Crystal record: Ti2Rh5Cu2Al5 (P4mm)

This crystal was built from Ti2Rh5Co2Al5 (P4mm; itself made from RhAl by substitution) by replacing Co by Cu.

Method
We optimised the atoms and lattice with plane-wave PBEsol, keeping the symmetry. For comparison we relaxed it with the machine-learned potential SevenNet-l3i5.

Computing times, on virtual CPUs of a shared Intel Xeon (Granite Rapids) server
Method | k-points | One run
PBEsol | 11×11×2 | 2.2 min on 8 CPUs
SevenNet-l3i5 | n/a | under 1 s on 1 CPU
One run is the wall time to compute the 14-atom cell from scratch, at fixed geometry with those k-points, plus any analysis of its bands, orbitals and charges, which differs between methods.

The density of states is a broadened average over interpolated bands, and can be 20% or more from the value at the Fermi level itself. The spins were started parallel, and another order may lie lower.

Structure
The crystal is tetragonal (P4mm). Its primitive cell in extended XYZ format, in Å:
14
Lattice="2.9439 0 0 0 2.9439 0 0 0 21.6869" pbc="T T T"
Al 0 0 0.047
Al 0 0 3.061
Al 0 0 6.039
Al 0 0 12.394
Al 0 0 18.704
Ti 0 0 9.213
Ti 0 0 15.563
Cu 1.472 1.472 4.53
Cu 1.472 1.472 17.278
Rh 1.472 1.472 1.577
Rh 1.472 1.472 7.536
Rh 1.472 1.472 10.857
Rh 1.472 1.472 13.924
Rh 1.472 1.472 20.243

Properties
Property | Method and value
Formation energy (eV/atom) | PBEsol gives −0.780, SevenNet-l3i5 gives −0.801
Spin moment per atom (μB) | PBEsol gives 0.01
Volume per atom (Å³) | PBEsol gives 13.42, SevenNet-l3i5 gives 13.94
Density of states within 0.4 eV of E_F (states/eV per atom) | PBEsol gives 0.50

It has no band gap in PBEsol, and the states at the Fermi level are mainly Ti d and Rh d.

Stability
At 0 K, SevenNet-l3i5 finds almost no stiffness against one strain.